Relaxed structures: PdNiGeSi

Films of PdNiGeSi with (100) faces were cut to different thicknesses. Each has the bulk's composition, and bare surfaces. Indices refer to the conventional cell of the ordered crystal (Pmn21). The in-plane lattice was held at the bulk's, and all atoms relaxed.

The (100) surface of PdNiGeSi (Pmn21), 3.4 Å film, relaxed in PBE (GPAW):
8
Lattice="5.5903 0 0 0 6.0292 0 0 0 14.7069" pbc="T T F"
Ge 5.369 0.372 6.238
Pd 4.322 4.081 6.531
Ni 1.349 4.739 6.875
Si 2.431 2.867 7.25
Si 3.16 5.881 7.457
Ni 4.242 1.724 7.832
Pd 1.268 1.067 8.176
Ge 0.222 3.387 8.469

The (100) surface of PdNiGeSi (Pmn21), 5.1 Å film, relaxed in PBE (GPAW):
12
Lattice="5.5903 0 0 0 6.0292 0 0 0 16.4138" pbc="T T F"
Pd 4.235 4.167 6.46
Ge 5.243 0.414 6.57
Si 2.382 2.762 6.702
Ni 1.467 4.826 6.861
Pd 1.465 1.107 8.207
Ni 4.072 1.802 8.207
Ge 0.213 3.395 8.207
Si 3.231 5.534 8.207
Ni 1.467 4.826 9.552
Si 2.382 2.762 9.712
Ge 5.243 0.414 9.844
Pd 4.235 4.167 9.954

The (100) surface of PdNiGeSi (Pmn21), 6.8 Å film, relaxed in PBE (GPAW):
16
Lattice="5.5903 0 0 0 6.0292 0 0 0 18.1207" pbc="T T F"
Ge 5.218 0.463 6.485
Pd 4.278 4.148 6.531
Si 2.417 2.764 6.733
Ni 1.457 4.829 6.814
Si 3.199 5.564 8.123
Pd 1.45 1.12 8.179
Ni 4.103 1.804 8.227
Ge 0.314 3.426 8.256
Ge 5.276 0.411 9.865
Pd 4.14 4.134 9.942
Ni 1.487 4.819 9.894
Si 2.391 2.549 9.998
Ni 4.134 1.814 11.307
Si 3.174 5.778 11.388
Pd 1.312 1.133 11.59
Ge 0.372 3.478 11.635
